Crystal record: Nb3ZrN4 (Pmm2)

This crystal was derived from Nb3MoN4 (Pmm2; itself made from NbN by substitution) by replacing Mo by Zr.

We optimised the atoms and lattice with plane-wave r2SCAN in our DFT code, keeping the symmetry. For comparison we relaxed it with PBEsol (our DFT code) and the machine-learned potential PET-OMat-S.

Computing times, on virtual CPUs of a shared Intel Xeon server
Method | k-points | One run
r2SCAN (our DFT code) | 12×7×7 | 2.1 min on 1 CPU
PBEsol (our DFT code) | 12×7×7 | 88 s on 1 CPU
mTASK (VASP) | 12×7×7 | not given
r2SCAN+SOC (our DFT code) | 12×7×7 | 1.8 min on 12 CPUs
HSE06 (our DFT code) | 10×6×6 | 2.9 min on 4 CPUs
PET-OMat-S | n/a | under 1 s on 1 CPU
One run is the wall time to compute the 8-atom cell from scratch, at fixed geometry with those k-points, plus any analysis of its bands, orbitals and charges, which differs between methods.

The resistivity is only the part that phonons cause in a perfect, ordered crystal, by the Boltzmann equation with harmonic phonons and no thermal expansion. In tests, half of 74 compounds measured 1.1 to 2 times r2SCAN's value, or 1.2 to 2.1 times PBEsol's, in part from their defects. A quarter measured more, carbides often several times as much, and a few about a third less than was computed. The mean over directions is the inverse of the mean conductivity, and is near a polycrystal's value.

Formation energy (eV/atom): r2SCAN gives −1.437, PBEsol gives −1.445, PET-OMat-S gives −1.238
Volume per atom (Å³): r2SCAN gives 10.97, PBEsol gives 10.74, PET-OMat-S gives 11.19
Resistivity from phonons at 300 K (mean over directions), in μΩ cm: r2SCAN gives 32.5, PBEsol gives 25.1
Bulk modulus (GPa): PBEsol gives 319, PET-OMat-S gives 296

It has no band gap in r2SCAN, and the states at the Fermi level are mainly Nb d. It has none in HSE06 either.

At 0 K, r2SCAN finds no imaginary vibration in a supercell of 128 atoms.

data_Nb3ZrN4
_symmetry_space_group_name_H-M 'Pmm2'
_symmetry_Int_Tables_number 25
_cell_length_a 3.018
_cell_length_b 5.559
_cell_length_c 5.232
_cell_angle_alpha 90
_cell_angle_beta 90
_cell_angle_gamma 90
loop_
_atom_site_label
_atom_site_fract_x
_atom_site_fract_y
_atom_site_fract_z
N1 0 0.2451 0.9953
N2 0.5 0.2422 0.504
Nb1 0.5 0.5 0.835
Nb2 0 0 0.6675
Nb3 0.5 0 0.1654
Zr1 0 0.5 0.3335